Computed properties of PdNi5GeSi5 (Pmm2)

The starting structure is that of NiSi (Pmmn), with 1/6 of the Ni replaced by Pd and 1/6 of the Si replaced by Ge in one ordered arrangement.

Our DFT code relaxed the cell in PBEsol, with our DFT code's soft PAW datasets, plane waves to 420 eV, Gaussian smearing of 0.1 eV.

Computing times, on virtual CPUs of a shared Intel Xeon (Granite Rapids) server
Method | k-points | One run
PBEsol (our DFT code) | 10×11×2 | 1.9 min on 2 CPUs
LAK (VASP) | 10×11×2 | not given
One run is the wall time to compute the 12-atom cell from scratch, at fixed geometry with those k-points, plus any analysis of its bands, orbitals and charges, which differs between methods.

The properties listed below are for a state with no moment on Ni. The density of states is a broadened average over interpolated bands, and can be 20% or more from the value at the Fermi level itself.

The crystal is orthorhombic (Pmm2). Its primitive cell in JSON:
{"lattice_angstrom": [[3.1044, 0.0, 0.0], [0.0, 3.2623, 0.0], [0.0, 0.0, 14.2612]], "species": ["Si", "Si", "Si", "Si", "Si", "Ni", "Ni", "Ni", "Ni", "Ni", "Ge", "Pd"], "fractional": [[0.0, 0.0, 0.0537], [0.5, 0.5, 0.2735], [0.0, 0.0, 0.3794], [0.5, 0.5, 0.6201], [0.0, 0.0, 0.722], [0.0, 0.0, 0.2165], [0.5, 0.5, 0.1143], [0.0, 0.0, 0.5602], [0.0, 0.0, 0.8837], [0.5, 0.5, 0.7806], [0.5, 0.5, 0.9469], [0.5, 0.5, 0.4491]]}

The machine-learned potential MACE-MPA-0 relaxes the crystal into a higher symmetry, or very nearly so.

Formation energy (eV/atom): PBEsol gives −0.482
Volume per atom (Å³): PBEsol gives 12.04
Density of states within 0.4 eV of E_F (states/eV per atom): PBEsol gives 0.28

It has no band gap in PBEsol.